Computed properties of PtCd4 (I4/m)

PtCd4 was built from PtAg4 (I4/m) by replacing Ag by Cd.

Method
We optimised the atoms and lattice with plane-wave r2SCAN in our DFT code, keeping the symmetry. We then ran RPA@r2SCAN (VASP) on the result. For comparison we relaxed it with the hybrid HSE06 (our DFT code) and PBEsol (our DFT code).

Computing times, on virtual CPUs of a shared AMD EPYC server
Method | k-points | One run
r2SCAN (our DFT code) | 11×11×11 | 78 s on 1 CPU
r2SCAN (VASP) | 11×11×11 | not given
PBEsol (our DFT code) | 11×11×11 | 48 s on 1 CPU
r2SCAN+D3(BJ) (our DFT code) | 11×11×11 | 43 s on 1 CPU
HSE06 (our DFT code) | 9×9×9 | 41 s on 8 CPUs
RPA@r2SCAN (VASP) | n/a | not given
One run is the wall time to compute the 5-atom cell from scratch, at fixed geometry with those k-points, plus any analysis of its bands, orbitals and charges, which differs between methods. The RPA's time for a cell covers about twenty starts of its program, on the primitive cell and several k-meshes, which count as one run.

The RPA's numerical error is about 5 meV per atom in a crystal with a clear gap and 15 in one without, or at times three times that, so it doesn't resolve smaller differences. HSE06 tends to make a metal's bands too wide and its moments too large, so a GGA is often nearer to measurement. The density of states is a broadened average over interpolated bands, and can be 20% or more from the value at the Fermi level itself.

Structure
The crystal is tetragonal (I4/m). Its primitive cell in extended XYZ format, in Å:
5
Lattice="-3.3584 3.3584 2.0992 3.3584 -3.3584 2.0992 3.3584 3.3584 -2.0992" pbc="T T T"
Cd 2.656 1.393 0
Cd 0.702 1.965 2.099
Cd 1.393 4.06 0
Cd 1.965 -0.702 2.099
Pt 0 0 0

Properties
Method | Formation energy (eV/atom) | Volume per atom (Å³) | Density of states within 0.4 eV of E_F (states/eV per atom)
r2SCAN | −0.189 | 18.94 | 0.25
HSE06 | −0.233 | 19.16 | 0.22
PBEsol | −0.164 | 18.42 | 0.25
RPA@r2SCAN | −0.214 | n/a | n/a

It has no band gap in r2SCAN. It has none in HSE06 either.

Stability
At 0 K, the machine-learned potential PET-OMat-S finds no imaginary vibration in a supercell of 40 atoms.